Relaxed structures: HfVS4

Sheets with different numbers of (100) layers were taken from layered HfVS4, stacked as in the bulk. Indices refer to the conventional cell of the ordered crystal (P2/m). On the hexagonal axes of the simpler crystal in which V and Hf aren't told apart, (100) is of the type {0001}. Each sheet stands free in vacuum, and its atoms and in-plane lattice relaxed.

A sheet of HfVS4 (P2/m), 4 layers, spin-polarized, relaxed in PBE+D3(BJ) (VASP):
24
Lattice="5.9205 0 0 0 3.4088 0 0 0 32.7296" pbc="T T F"
S 1.874 0 6.463
S 5.035 1.704 6.534
Hf 2.948 1.704 7.926
V 5.889 0 7.994
S 4.019 0 9.439
S 0.892 1.704 9.378
S 1.893 0 12.083
S 5.04 1.704 12.147
V 0.004 0 13.571
Hf 2.967 1.704 13.563
S 4.041 0 15.05
S 0.898 1.704 14.985
S 1.914 0 17.68
S 5.057 1.704 17.745
V 0.03 0 19.159
Hf 2.987 1.704 19.166
S 4.062 0 20.647
S 0.915 1.704 20.583
S 1.935 0 23.29
S 5.062 1.704 23.351
V 0.066 0 24.736
Hf 3.006 1.704 24.803
S 0.92 1.704 26.196
S 4.08 0 26.267
